Relaxed structures: Ga2PSb

In Ga2PSb at 8 GPa, every Ga atom was replaced by B or In. Each began in the structure of Ga2PSb, and the atoms and the lattice relaxed at 8 GPa within its symmetry.

Ga2PSb (R3m), at 8 GPa, relaxed in LDA (SIESTA):
{"group": "R3m", "cell": {"a": 3.934, "c": 19.429}, "sites": [["Ga", "3a", 0, 0, 0.0086], ["Ga", "3a", 0, 0, 0.4923], ["P", "3a", 0, 0, 0.1258], ["Sb", "3a", 0, 0, 0.6233]]}

B2PSb (R3m), at 8 GPa, relaxed in LDA (SIESTA):
{"group": "R3m", "cell": {"a": 3.385, "c": 16.693}, "sites": [["B", "3a", 0, 0, 0.5085], ["B", "3a", 0, 0, 0.9902], ["P", "3a", 0, 0, 0.8764], ["Sb", "3a", 0, 0, 0.3749]]}

In2PSb (R3m), at 8 GPa, relaxed in LDA (SIESTA):
{"group": "R3m", "cell": {"a": 4.193, "c": 20.719}, "sites": [["In", "3a", 0, 0, 0.0082], ["In", "3a", 0, 0, 0.4926], ["P", "3a", 0, 0, 0.1266], ["Sb", "3a", 0, 0, 0.6226]]}
